Computed properties of Mg2ZrAu (I4/mmm)

This crystal was modelled from Mg2ZrCu (I4/mmm) by replacing Cu by Au.

Method
The geometry is from r2SCAN (VASP, 500 eV cutoff) under symmetry constraints. Values from the machine-learned potential PET-OMat-S and r2SCAN-L (VASP) follow a separate relaxation.

Computing times, on virtual CPUs of a shared Intel Xeon server
Method | k-points | One run
r2SCAN (VASP) | 9×9×9 | not given
r2SCAN (GPAW) | 9×9×9 | 4.7 min on 8 CPUs
r2SCAN+rVV10 (VASP) | 9×9×9 | not given
r2SCAN-L (VASP) | 9×9×9 | not given
HSE06 (VASP) | 8×8×8 | not given
PET-OMat-S | n/a | under 1 s on 1 CPU
One run is the wall time to compute the 8-atom cell from scratch, at fixed geometry with those k-points, plus any analysis of its bands, orbitals and charges, which differs between methods. HSE06 (VASP) takes its exact exchange from every second k-point along each axis.

The cell's proportions changed by 34% as it relaxed. r2SCAN-L is an orbital-free form of r2SCAN, which takes the density's Laplacian in place of the kinetic energy density. The density of states is a broadened average over interpolated bands, and can be 20% or more from the value at the Fermi level itself.

Structure
The crystal is tetragonal (I4/mmm). Its primitive cell in fractional coordinates:
a, b, c = 4.978, 4.978, 7.346 Å; α, β, γ = 109.81°, 70.19°, 90°
Mg 0.5 0 0
Mg 0 0.5 0
Mg 0.1308 0.8692 0.7384
Mg 0.8692 0.1308 0.2616
Au 0.75 0.75 0.5
Au 0.25 0.25 0.5
Zr 0.3643 0.6357 0.2713
Zr 0.6357 0.3643 0.7287

Properties
Property | r2SCAN | PET-OMat-S | r2SCAN-L
Formation energy (eV/atom) | −0.333 | −0.306 | −0.281
Volume per atom (Å³) | 19.97 | 20.29 | 19.98
Bulk modulus (GPa) | n/a | 77 | n/a
Density of states at E_F (states/eV per atom) | 0.37 | n/a | 0.41

It has no band gap in r2SCAN, and the states at the Fermi level are mainly Zr d. It has none in HSE06 either.

Stability
At 0 K, PET-OMat-S finds no imaginary vibration in a supercell of 64 atoms.